Relaxed structures: Co3Te4

Biaxial strain was applied to Co3Te4 in the (001) plane. Positive strain is tensile. The atoms and the rest of the lattice relaxed, so that the only stress is the imposed one.

Co3Te4 (Fd-3m), +1% biaxial strain in the (001) plane, spin-polarized, relaxed in PBE (VASP):
{"group": "I4_1/amd", "origin": 2, "cell": {"a": 7.54, "c": 10.444}, "sites": [["Co", "4a", 0, 0.25, 0.875], ["Co", "8d", 0, 0, 0.5], ["Te", "16h", 0, 0.0178, 0.2549]]}

Co3Te4 (Fd-3m), +2% biaxial strain in the (001) plane, spin-polarized, relaxed in PBE (VASP):
{"group": "I4_1/amd", "origin": 2, "cell": {"a": 7.615, "c": 10.334}, "sites": [["Co", "4a", 0, 0.25, 0.875], ["Co", "8d", 0, 0, 0.5], ["Te", "16h", 0, 0.0203, 0.2525]]}

Co3Te4 (Fd-3m), +3% biaxial strain in the (001) plane, spin-polarized, relaxed in PBE (VASP):
{"group": "I4_1/amd", "origin": 2, "cell": {"a": 7.69, "c": 10.225}, "sites": [["Co", "4a", 0, 0.25, 0.875], ["Co", "8d", 0, 0, 0.5], ["Te", "16h", 0, 0.0228, 0.2502]]}

Co3Te4 (Fd-3m), +3% biaxial strain in the (001) plane, other dimensions held, spin-polarized, relaxed in PBE (VASP):
{"group": "I4_1/amd", "origin": 2, "cell": {"a": 7.69, "c": 10.558}, "sites": [["Co", "4a", 0, 0.25, 0.875], ["Co", "8d", 0, 0, 0.5], ["Te", "16h", 0, 0.0202, 0.2555]]}
